Relaxed structures: TaN

The amount of Nb in TaN was varied, by putting it in place of one Ta atom in cells of 36, 16 and 8 atoms. In each cell the atoms and the lattice relaxed.

Nb substituting for Ta in TaN (P-6m2), 5.56% Nb, relaxed in r2SCAN (VASP):
{"group": "R3m", "cell": {"a": 8.823, "c": 17.329}, "sites": [["N", "9b", 0.1097, 0.5548, 0.6664], ["N", "9b", 0.1097, 0.5548, 0.8336], ["N", "9b", 0.111, 0.5555, 0.5], ["N", "9b", 0.111, 0.5555, 0.3334], ["N", "9b", 0.1111, 0.5555, 0.1666], ["N", "9b", 0.1111, 0.5555, 0], ["Nb", "3a", 0, 0, 0.0833], ["Ta", "3a", 0, 0, 0.2497], ["Ta", "3a", 0, 0, 0.4166], ["Ta", "3a", 0, 0, 0.5834], ["Ta", "3a", 0, 0, 0.7501], ["Ta", "3a", 0, 0, 0.9169], ["Ta", "18c", 0, 0.3334, 0.25], ["Ta", "18c", 0.0004, 0.3334, "1/12"]]}

Nb substituting for Ta in TaN (P-6m2), 5.56% Nb, relaxed in PBEsol (VASP):
{"group": "R3m", "cell": {"a": 8.779, "c": 17.234}, "sites": [["N", "9b", 0.1099, 0.555, 0.6665], ["N", "9b", 0.1099, 0.555, 0.8335], ["N", "9b", 0.111, 0.5555, 0.3334], ["N", "9b", 0.111, 0.5555, 0.5], ["N", "9b", 0.1111, 0.5555, 0.1666], ["N", "9b", 0.1111, 0.5555, 0], ["Nb", "3a", 0, 0, 0.0833], ["Ta", "3a", 0, 0, 0.2497], ["Ta", "3a", 0, 0, 0.4166], ["Ta", "3a", 0, 0, 0.5833], ["Ta", "3a", 0, 0, 0.7501], ["Ta", "3a", 0, 0, 0.9169], ["Ta", "18c", 0, 0.3334, 0.25], ["Ta", "18c", 0.0003, 0.3334, "1/12"]]}

Nb substituting for Ta in TaN (P-6m2), 12.5% Nb, relaxed in r2SCAN (VASP):
{"group": "P-6m2", "cell": {"a": 5.884, "c": 5.775}, "sites": [["N", "2i", "2/3", "1/3", 0.2494], ["N", "6n", 0.1676, 0.3353, 0.2506], ["Nb", "1a", 0, 0, 0], ["Ta", "1b", 0, 0, 0.5], ["Ta", "3j", 0.0009, 0.5005, 0], ["Ta", "3k", 0.0001, 0.5, 0.5]]}

Nb substituting for Ta in TaN (P-6m2), 12.5% Nb, relaxed in PBEsol (VASP):
{"group": "P-6m2", "cell": {"a": 5.854, "c": 5.743}, "sites": [["N", "2i", "2/3", "1/3", 0.2505], ["N", "6n", 0.1675, 0.3349, 0.2495], ["Nb", "1b", 0, 0, 0.5], ["Ta", "1a", 0, 0, 0], ["Ta", "3j", 0.5, 0, 0], ["Ta", "3k", 0.0009, 0.5004, 0.5]]}

Nb substituting for Ta in TaN (P-6m2), 25% Nb, relaxed in r2SCAN (VASP):
8
Lattice="-1.4718 2.5492 2.8859 1.4718 -2.5492 2.8859 4.4156 2.5493 -2.8859" pbc="T T T"
N 4.407 0.845 0
N 1.48 0.855 -0.007
N 2.935 3.394 0
Nb 0 0 1.443
Ta 2.944 0.005 1.443
Ta 1.476 2.547 1.443
Ta 4.411 2.547 1.443
N 1.48 0.855 2.893

Nb substituting for Ta in TaN (P-6m2), 25% Nb, relaxed in PBEsol (VASP):
8
Lattice="-1.464 2.5357 2.8693 1.464 -2.5357 2.8693 4.392 2.5357 -2.8693" pbc="T T T"
N 1.471 0.849 -0.006
N 4.385 0.841 0
N 2.921 3.377 0
Nb 0 0 1.435
Ta 2.928 0.004 1.435
Ta 1.468 2.534 1.435
Ta 4.388 2.534 1.435
N 1.471 0.849 2.875
